Orthorhombic PbPd3Te4 from first principles

PbPd3Te4 was modelled from SnPt3S4 (Pmmm; itself made from PtS by substitution) by replacing Sn by Pb, then replacing Pt by Pd, then replacing S by Te.

Quantum ESPRESSO relaxed the cell in LDA, with GBRV 1.5 ultrasoft LDA pseudopotentials, cutoffs of 40 Ry for the orbitals and 320 Ry for the density, and Gaussian smearing of 0.1 eV. A copy was also relaxed with the machine-learned potential MACE-MPA-0.

Computing times, on virtual CPUs of a shared server
Method | k-points | One run
LDA (Quantum ESPRESSO) | 9×10×3 | 3 min on 8 CPUs
LAK (VASP) | 9×10×3 | not given
MACE-MPA-0 | n/a | under 1 s on 1 CPU
One run is the wall time to compute the 8-atom cell from scratch, at fixed geometry with those k-points, plus any analysis of its bands, orbitals and charges, which differs between methods.

A machine-learned potential finds that this structure, once disturbed, distorts and gains at least 76 meV per atom. The density of states is a broadened average over interpolated bands, and can be 20% or more from the value at the Fermi level itself.

Formation energy (eV/atom): LDA gives −0.049, MACE-MPA-0 gives −0.246
Volume per atom (Å³): LDA gives 28.72, MACE-MPA-0 gives 30.26
Bulk modulus (GPa): MACE-MPA-0 gives 47
Density of states at E_F (states/eV per atom): LDA gives 0.34

It has no band gap in LDA, and the states at the Fermi level are mainly Te p and Pd d. In GPAW, LDA gives a formation energy of −0.118 eV/atom.

At 0 K, MACE-MPA-0 finds a vibration that is very soft or unstable.

The crystal is orthorhombic (Pmmm). Its primitive cell in extended XYZ format, in Å:
8
Lattice="3.9884 0 0 0 3.9229 0 0 0 14.6866" pbc="T T T"
Te 0 0 1.658
Te 0 0 13.028
Te 0 0 9.684
Te 0 0 5.003
Pb 1.994 0 7.343
Pd 1.994 0 0
Pd 0 1.961 11.358
Pd 0 1.961 3.329